Crystal record: Ta2NiSi2 (P4/mbm)

Ta2NiSi2 was modelled from Ta2RuSi2 (P4/mbm) by replacing Ru by Ni.

How was it computed?
Structure relaxed by r2SCAN in the program VASP. Also run on that structure: the hybrid HSE06 (VASP). Relaxed separately: PBEsol (GPAW).

Computing times, on virtual CPUs of a shared Intel Xeon server
Method | k-points | One run
r2SCAN (VASP) | 5×5×7 | not given
r2SCAN (GPAW) | 5×5×7 | 4.4 min on 6 CPUs
PBEsol (GPAW) | 5×5×7 | 4.4 min on 2 CPUs
revTPSS (VASP) | 5×5×7 | not given
TM (VASP) | 5×5×7 | not given
HSE06 (VASP) | 6×6×8 | not given
One run is the wall time to compute the 10-atom cell from scratch, at fixed geometry with those k-points, plus any analysis of its bands, orbitals and charges, which differs between methods. HSE06 (VASP) takes its exact exchange from every second k-point along each axis.

The properties listed below are for a state with no moment on Ni. HSE06 tends to make a metal's bands too wide and its moments too large, so a GGA is often nearer to measurement. The density of states is a broadened average over interpolated bands, and can be 20% or more from the value at the Fermi level itself.

What does the calculation predict?
Property | Method and value
Formation energy (eV/atom) | r2SCAN gives −0.450, PBEsol gives −0.503
Volume per atom (Å³) | r2SCAN gives 14.17, PBEsol gives 14.10
Bulk modulus (GPa) | r2SCAN gives 218, PBEsol gives 218
Density of states at E_F (states/eV per atom) | r2SCAN gives 0.54, HSE06 gives 0.36, PBEsol gives 0.57

It has no band gap in r2SCAN, and the states at the Fermi level are mainly Ta d and Ni d. It has none in HSE06 either.

What is known of its stability?
At 0 K, the machine-learned potential PET-OMat-S finds no imaginary vibration in a supercell of 80 atoms.

Where are the atoms?
The crystal is tetragonal (P4/mbm). Its primitive cell in JSON:
{"lattice_angstrom": [[6.1504, 0.0, 0.0], [0.0, 6.1504, 0.0], [0.0, 0.0, 3.7469]], "species": ["Si", "Si", "Si", "Si", "Ni", "Ni", "Ta", "Ta", "Ta", "Ta"], "fractional": [[0.3669, 0.8669, 0.5], [0.6331, 0.1331, 0.5], [0.1331, 0.3669, 0.5], [0.8669, 0.6331, 0.5], [0.0, 0.0, 0.5], [0.5, 0.5, 0.5], [0.1734, 0.6734, 0.0], [0.8266, 0.3266, 0.0], [0.3266, 0.1734, 0.0], [0.6734, 0.8266, 0.0]]}